Crystal record: V4Mn3Mo (Im-3m)

V4Mn3Mo was derived from VMo (Pm-3m) by replacing 75% of the Mo by Mn in an ordered pattern.

Structure relaxed by r2SCAN in the program VASP. Also run on that structure: all-electron LDA (VWN) (FLEUR). Relaxed separately: PBEsol (VASP) and the machine-learned potential PET-OMat-S.

Computing times, on virtual CPUs of a shared Intel Xeon server
Method | k-points | One run
r2SCAN (VASP) | 9×9×9 | not given
r2SCAN (GPAW) | 9×9×9 | 6.1 min on 8 CPUs
PBEsol (VASP) | 9×9×9 | not given
LDA (VWN) (FLEUR) | 9×9×9 | not given
rMS-RPBEl (VASP) | 9×9×9 | not given
PET-OMat-S | n/a | under 1 s on 1 CPU
One run is the wall time to compute the 8-atom cell from scratch, at fixed geometry with those k-points, plus any analysis of its bands, orbitals and charges, which differs between methods.

r2SCAN tends to overstate a metal's moments. The formation energy's elemental references include antiferromagnetic fcc Mn. The density of states is a broadened average over interpolated bands, and can be 20% or more from the value at the Fermi level itself. The spins were started parallel, and another order may lie lower.

data_V4Mn3Mo
_symmetry_space_group_name_H-M 'Im-3m'
_symmetry_Int_Tables_number 229
_cell_length_a 6.02
_cell_length_b 6.02
_cell_length_c 6.02
_cell_angle_alpha 90
_cell_angle_beta 90
_cell_angle_gamma 90
loop_
_atom_site_label
_atom_site_fract_x
_atom_site_fract_y
_atom_site_fract_z
V1 0.25 0.25 0.25
Mn1 0 0 0.5
Mo1 0 0 0

Formation energy (eV/atom): PBEsol gives −0.231, PET-OMat-S gives −0.219
Spin moment per atom (μB): PBEsol gives 0.06, LDA (VWN) gives 0.04
Volume per atom (Å³): PBEsol gives 12.14, PET-OMat-S gives 12.57
Bulk modulus (GPa): PET-OMat-S gives 216
Density of states within 0.4 eV of E_F (states/eV per atom): PBEsol gives 0.58, LDA (VWN) gives 0.69

At 0 K, PET-OMat-S finds no imaginary vibration in a supercell of 64 atoms.